Computed properties of V2Ru5Ir (Amm2)

The starting structure is a calculated one from the Open Quantum Materials Database.

The geometry is from r2SCAN (our DFT code, 500 eV cutoff) under symmetry constraints. Values from the hybrid HSE06 (our DFT code), PBEsol (our DFT code) and the machine-learned potential PET-MAD-S 1.6 follow a separate relaxation.

Computing times, on virtual CPUs of a shared AMD EPYC server
Method | k-points | One run
r2SCAN (our DFT code) | 10×9×9 | 2.1 min on 1 CPU
r2SCAN (VASP) | 10×9×9 | not given
PBEsol (our DFT code) | 10×9×9 | 62 s on 1 CPU
r2SCAN+D3(BJ)-ATM (our DFT code) | 10×9×9 | 87 s on 1 CPU
HSEsol (our DFT code) | 8×7×7 | 54 s on 8 CPUs
HSE06 (our DFT code) | 8×7×7 | 65 s on 8 CPUs
PET-MAD-S 1.6 | n/a | under 1 s on 1 CPU
One run is the wall time to compute the 8-atom cell from scratch, at fixed geometry with those k-points, plus any analysis of its bands, orbitals and charges, which differs between methods.

HSE06 tends to make a metal's bands too wide and its moments too large, so a GGA is often nearer to measurement. The density of states is a broadened average over interpolated bands, and can be 20% or more from the value at the Fermi level itself.

Property | Method and value
Formation energy (eV/atom) | r2SCAN gives −0.207, HSE06 gives −0.233, PBEsol gives −0.187, PET-MAD-S 1.6 gives −0.246
Volume per atom (Å³) | r2SCAN gives 13.49, HSE06 gives 13.26, PBEsol gives 13.30, PET-MAD-S 1.6 gives 13.54
Bulk modulus (GPa) | PET-MAD-S 1.6 gives 234
Density of states at E_F (states/eV per atom) | r2SCAN gives 1.30, HSE06 gives 0.86, PBEsol gives 1.34
Highest phonon at Γ (cm⁻¹) | PBEsol gives 252, PET-MAD-S 1.6 gives 254

It has no band gap in r2SCAN, and the states at the Fermi level are mainly Ru d and V d. It has none in HSEsol or HSE06 either.

At 0 K, PBEsol finds it unstable, with imaginary vibration at the zone centre (down to 75i cm⁻¹).

The crystal is orthorhombic, Amm2 (No. 38), with a = 4.240 Å, b = 5.414 Å, c = 9.402 Å. Its sites are V 2a (0, 0, 0.999), 2b (1/2, 0, 0.668); Ru 2a (0, 0, 0.505), 4d (0, 0.257, 0.252), 4e (1/2, 0.255, 0.417); Ir 2b (1/2, 0, 0.166).